Relaxed structures: LaNiZnSi

In LaNiZnSi, every Zn atom was replaced by Cd or Hg. Each began in the structure of LaNiZnSi, and the atoms and the lattice relaxed within its symmetry.

LaNiHgSi (Cmmm), held on the lattice of LaNiZnSi, relaxed in PBE:
{"group": "Cmmm", "cell": {"a": 4.16, "b": 16.94, "c": 4.336}, "sites": [["Hg", "2b", 0, 0.5, 0], ["Hg", "2d", 0, 0, 0.5], ["La", "4i", 0, 0.1522, 0], ["Ni", "4j", 0, 0.414, 0.5], ["Si", "4j", 0, 0.2862, 0.5]]}
